Tetragonal YCrCo6 from first principles

This crystal was modelled from YCrPt6 (P4/mmm) by replacing Pt by Co.

How was it computed?
PBEsol: plane-wave DFT (VASP), gave the structure
PET-OMat-S: machine-learned potential, relaxed for itself
LDA: plane-wave DFT (our DFT code), relaxed for itself

Computing times, on virtual CPUs of a shared AMD EPYC server
Method | k-points | One run
PBEsol (VASP) | 10×10×5 | not given
LDA (our DFT code) | 10×10×5 | 42 s on 1 CPU
r2SCAN (our DFT code) | 10×10×5 | 93 s on 1 CPU
PET-OMat-S | n/a | under 1 s on 1 CPU
PBEsol+DMFT (w2dynamics) | 12×12×6 | not given
One run is the wall time to compute the 8-atom cell from scratch, at fixed geometry with those k-points, plus any analysis of its bands, orbitals and charges, which differs between methods. DMFT's k-points and times are for primitive cells, which can have fewer atoms, and one run covers its bands and all the iterations of its loop.

The density of states is a broadened average over interpolated bands, and can be 20% or more from the value at the Fermi level itself. The spins were started parallel, and another order may lie lower.

Where are the atoms?
{"space_group": "P4/mmm (No. 123)", "abc_angstrom": [3.643, 3.643, 7.17], "angles": [90, 90, 90], "sites": [["Cr", "1b", 0, 0, 0.5], ["Y", "1a", 0, 0, 0], ["Co", "1c", 0.5, 0.5, 0], ["Co", "1d", 0.5, 0.5, 0.5], ["Co", "4i", 0, 0.5, 0.2843]]}

What does the calculation predict?
Property | Method and value
Formation energy (eV/atom) | PET-OMat-S gives 0.099
Spin moment per atom (μB) | LDA gives 0.06
Volume per atom (Å³) | PET-OMat-S gives 12.37
Bulk modulus (GPa) | PET-OMat-S gives 121
Density of states at E_F (states/eV per atom) | LDA gives 1.23

The hybrid HSE06 in our DFT code has no result, as its electronic state failed the program's own checks. The hybrid HSE12s in our DFT code has no result, as its electronic state failed the program's own checks. Dynamical mean-field theory (PBEsol+DMFT in w2dynamics; U = 7.3 eV and J = 0.88 eV on Co d; U = 4.5 eV and J = 0.7 eV on Cr d) describes the paramagnet at 600 K. Such results depend on U and J. The paramagnet is a Fermi liquid. It has a mass enhancement of 1.7 and no large unscreened d moment.

What is known of its stability?
At 0 K, PBEsol in our DFT code finds no imaginary vibration at the zone centre, though PET-OMat-S finds it unstable, with imaginary vibration in a supercell of 32 atoms (down to 39i cm⁻¹). In PBEsol it is unstable against its elements.